Relaxed structures: SnGeSi2O8

Shear strain was applied to SnGeSi2O8 between [100] and [001]. The strain is the decrease of the right angle between them, in hundredths of a radian. Indices refer to the conventional cell of the ordered crystal (Pmmm). Only the atoms relaxed in the strained cells.

SnGeSi2O8 (Pmmm), +0.75% shear strain between [100] and [001], relaxed in PBE (VASP):
{"group": "P2/m", "cell": {"a": 2.886, "b": 6.297, "c": 6.374, "beta": 90.43}, "sites": [["Ge", "1e", 0.5, 0.5, 0], ["O", "2j", 0.5, 0.1826, 0], ["O", "2l", 0.5, 0.2794, 0.5], ["O", "2m", 0.0008, 0, 0.3091], ["O", "2n", 0.0017, 0.5, 0.1839], ["Si", "1a", 0, 0, 0], ["Si", "1g", 0.5, 0, 0.5], ["Sn", "1f", 0, 0.5, 0.5]]}

SnGeSi2O8 (Pmmm), +1.5% shear strain between [100] and [001], relaxed in PBE (VASP):
{"group": "P2/m", "cell": {"a": 2.886, "b": 6.297, "c": 6.374, "beta": 90.86}, "sites": [["Ge", "1e", 0.5, 0.5, 0], ["O", "2j", 0.5, 0.1826, 0], ["O", "2l", 0.5, 0.2794, 0.5], ["O", "2m", 0.0016, 0, 0.309], ["O", "2n", 0.0034, 0.5, 0.1839], ["Si", "1a", 0, 0, 0], ["Si", "1g", 0.5, 0, 0.5], ["Sn", "1f", 0, 0.5, 0.5]]}

SnGeSi2O8 (Pmmm), +2.25% shear strain between [100] and [001], relaxed in PBE (VASP):
{"group": "P2/m", "cell": {"a": 2.886, "b": 6.297, "c": 6.375, "beta": 91.29}, "sites": [["Ge", "1e", 0.5, 0.5, 0], ["O", "2j", 0.5, 0.1826, 0], ["O", "2l", 0.5, 0.2794, 0.5], ["O", "2m", 0.0023, 0, 0.309], ["O", "2n", 0.0051, 0.5, 0.1839], ["Si", "1a", 0, 0, 0], ["Si", "1g", 0.5, 0, 0.5], ["Sn", "1f", 0, 0.5, 0.5]]}
